Relaxed structures: Pu3Pb

In Pu3Pb, every Pb atom was replaced by Ga, Ge, Cd or Sn. Each began in the structure of Pu3Pb, and the atoms and the lattice relaxed within its symmetry.

Pu3Pb (P4mm), spin-polarized, relaxed in PBEsol (our DFT code):
{"group": "P4mm", "cell": {"a": 4.59, "c": 4.647}, "sites": [["Pb", "1a", 0, 0, 0.9995], ["Pu", "1b", 0.5, 0.5, 0.9903], ["Pu", "2c", 0, 0.5, 0.5051]]}

Pu3Pb (P4mm), spin-polarized, relaxed in r2SCAN (VASP):
{"group": "P4mm", "cell": {"a": 4.714, "c": 4.851}, "sites": [["Pb", "1a", 0, 0, 0.9919], ["Pu", "1b", 0.5, 0.5, 0.0115], ["Pu", "2c", 0, 0.5, 0.4983]]}

Pu3Ga (P4mm), spin-polarized, relaxed in PBEsol (our DFT code):
{"group": "P4mm", "cell": {"a": 4.553, "c": 3.75}, "sites": [["Ga", "1a", 0, 0, 0.0413], ["Pu", "1b", 0.5, 0.5, 0.8483], ["Pu", "2c", 0, 0.5, 0.5552]]}

Pu3Ge (P4mm), spin-polarized, relaxed in r2SCAN (VASP):
{"group": "P4mm", "cell": {"a": 4.493, "c": 9.126}, "sites": [["Ge", "1a", 0, 0, 0.4964], ["Ge", "1a", 0, 0, 0.9964], ["Pu", "1b", 0.5, 0.5, 0.4996], ["Pu", "1b", 0.5, 0.5, 0.9998], ["Pu", "2c", 0, 0.5, 0.2519], ["Pu", "2c", 0, 0.5, 0.752]]}

Pu3Sn (P4mm), spin-polarized, relaxed in PBEsol (our DFT code):
{"group": "P4mm", "cell": {"a": 4.534, "c": 4.573}, "sites": [["Pu", "1b", 0.5, 0.5, 0.9863], ["Pu", "2c", 0, 0.5, 0.5066], ["Sn", "1a", 0, 0, 0.0005]]}

Pu3Sn (P4mm), spin-polarized, relaxed in r2SCAN (VASP):
{"group": "P4mm", "cell": {"a": 4.663, "c": 9.543}, "sites": [["Pu", "1b", 0.5, 0.5, 0.004], ["Pu", "1b", 0.5, 0.5, 0.5032], ["Pu", "2c", 0, 0.5, 0.2499], ["Pu", "2c", 0, 0.5, 0.7499], ["Sn", "1a", 0, 0, 0.4966], ["Sn", "1a", 0, 0, 0.9967]]}
